Relaxed structures: ZrTiSe4

Biaxial strain was applied to a sheet of ZrTiSe4 in its plane. Positive strain is tensile. Only the atoms relaxed in the strained cells.

A sheet of ZrTiSe4, relaxed in PBEsol (GPAW):
6
Lattice="6.223 0 0 0 3.5995 0 0 0 16.2006" pbc="T T F"
Se 5.108 1.8 6.499
Se 2.151 0 6.554
Zr 0 0 8.1
Ti 3.112 1.8 8.1
Se 4.072 0 9.647
Se 1.115 1.8 9.702

A sheet of ZrTiSe4, -1% biaxial strain in its plane, relaxed in PBEsol (GPAW):
6
Lattice="6.1606 0 0 0 3.5633 0 0 0 16.2006" pbc="T T F"
Se 2.129 0 6.539
Se 5.057 1.782 6.483
Zr 0 0 8.1
Ti 3.08 1.782 8.1
Se 4.031 0 9.662
Se 1.104 1.782 9.718

A sheet of ZrTiSe4, +1% biaxial strain in its plane, relaxed in PBEsol (GPAW):
6
Lattice="6.285 0 0 0 3.6353 0 0 0 16.2006" pbc="T T F"
Se 5.159 1.818 6.515
Se 2.172 0 6.569
Zr 0 0 8.1
Ti 3.143 1.818 8.1
Se 4.113 0 9.632
Se 1.126 1.818 9.686

A sheet of ZrTiSe4, +2% biaxial strain in its plane, relaxed in PBEsol (GPAW):
6
Lattice="6.3472 0 0 0 3.6713 0 0 0 16.2006" pbc="T T F"
Se 5.21 1.836 6.535
Se 2.192 0 6.585
Zr 0 0 8.1
Ti 3.174 1.836 8.1
Se 4.155 0 9.616
Se 1.137 1.836 9.665
